CrSnO3 (R3)

This crystal was derived from MnSnO3 (R3c; itself made from V2O3 by substitution) by replacing Mn by Cr.

Method
We optimised the atoms and lattice with plane-wave PBEsol in GPAW, keeping the symmetry. For comparison we relaxed it with the machine-learned potential PET-OMat-S.

Computing times, on virtual CPUs of a shared server
Method | k-points | One run
PBEsol (GPAW) | 7×7×7 | 3.1 min on 8 CPUs
r2SCAN (VASP) | 7×7×7 | not given
PET-OMat-S | n/a | under 1 s on 1 CPU
One run is the wall time to compute the 10-atom cell from scratch, at fixed geometry with those k-points, plus any analysis of its bands, orbitals and charges, which differs between methods.

To within 0.02 Å, the relaxed crystal has the higher symmetry R3c. In a test of crystals so near a higher symmetry, about one in twenty had stopped over 1 meV per atom short of its minimum. The density of states is a broadened average over interpolated bands, and can be 20% or more from the value at the Fermi level itself. PBEsol often misses the gap of magnetic compounds like this one. Bulk CrSnO3 was computed with one antiparallel order, which can lower its symmetry. At its relaxed geometry under PBEsol, the parallel order ends about 110 meV per magnetic atom lower, so the moment, gap and stability given are not the ground state's.

Properties
Method | Volume per atom (Å³) | Bulk modulus (GPa) | Density of states at E_F (states/eV per atom)
PBEsol | 11.01 | n/a | 0.47
PET-OMat-S | 12.11 | 143 | n/a

It has no band gap in PBEsol, and the states at the Fermi level are mainly Cr d, O p and Sn s.

Stability
At 0 K, PET-OMat-S finds no imaginary vibration in a supercell of 80 atoms.

Structure
The crystal is trigonal, R3 (No. 146, hexagonal axes), with a = 5.389 Å, c = 13.134 Å. Its sites are O 9b (0.0154, 0.5955, 0.1090), 9b (0.3493, 0.0887, 0.2758); Cr 3a (0, 0, 0.8484), 3a (0, 0, 0.3485); Sn 3a (0, 0, 0.5749), 3a (0, 0, 0.0740).